Relaxed structures: InGaZnO4

The amount of Si in InGaZnO4 was varied, by putting it in place of one Ga atom in cells of 49 and 28 atoms. In each cell the atoms and the lattice relaxed.

Si substituting for Ga in InGaZnO4 (R3m), 14.3% Si, relaxed in PBE (VASP):
{"group": "R3", "cell": {"a": 8.898, "c": 26.04}, "sites": [["Ga", "9b", 0.0533, 0.8123, 0.3108], ["Ga", "9b", 0.1405, 0.4267, 0.6443], ["In", "3a", 0, 0, 0.8619], ["In", "9b", 0.0474, 0.8099, 0.5266], ["In", "9b", 0.1424, 0.4283, 0.8602], ["O", "3a", 0, 0, 0.1525], ["O", "3a", 0, 0, 0.5729], ["O", "3a", 0, 0, 0.7149], ["O", "3a", 0, 0, 0.9784], ["O", "9b", 0.0418, 0.83, 0.6442], ["O", "9b", 0.0481, 0.8121, 0.8195], ["O", "9b", 0.0483, 0.8076, 0.2356], ["O", "9b", 0.0494, 0.8071, 0.3867], ["O", "9b", 0.1433, 0.4252, 0.5693], ["O", "9b", 0.1444, 0.4254, 0.72], ["O", "9b", 0.1445, 0.4304, 0.1523], ["O", "9b", 0.1463, 0.428, 0.9788], ["Si", "3a", 0, 0, 0.6433], ["Zn", "3a", 0, 0, 0.0754], ["Zn", "9b", 0.0465, 0.8123, 0.7433], ["Zn", "9b", 0.1434, 0.4278, 0.0753]]}

Si substituting for Ga in InGaZnO4 (R3m), 25% Si, relaxed in PBE (VASP):
{"group": "R3m", "cell": {"a": 6.732, "c": 25.968}, "sites": [["Ga", "9b", 0.003, 0.5015, 0.787], ["In", "3a", 0, 0, 0.0043], ["In", "9b", 0.1667, 0.3334, 0.3362], ["O", "3a", 0, 0, 0.1216], ["O", "3a", 0, 0, 0.2944], ["O", "3a", 0, 0, 0.7157], ["O", "3a", 0, 0, 0.8588], ["O", "9b", 0.167, 0.3341, 0.6291], ["O", "9b", 0.1698, 0.3397, 0.1953], ["O", "9b", 0.1699, 0.3397, 0.0461], ["O", "9b", 0.1851, 0.3703, 0.4542], ["Si", "3a", 0, 0, 0.7864], ["Zn", "3a", 0, 0, 0.2178], ["Zn", "9b", 0.1682, 0.3364, 0.5523]]}
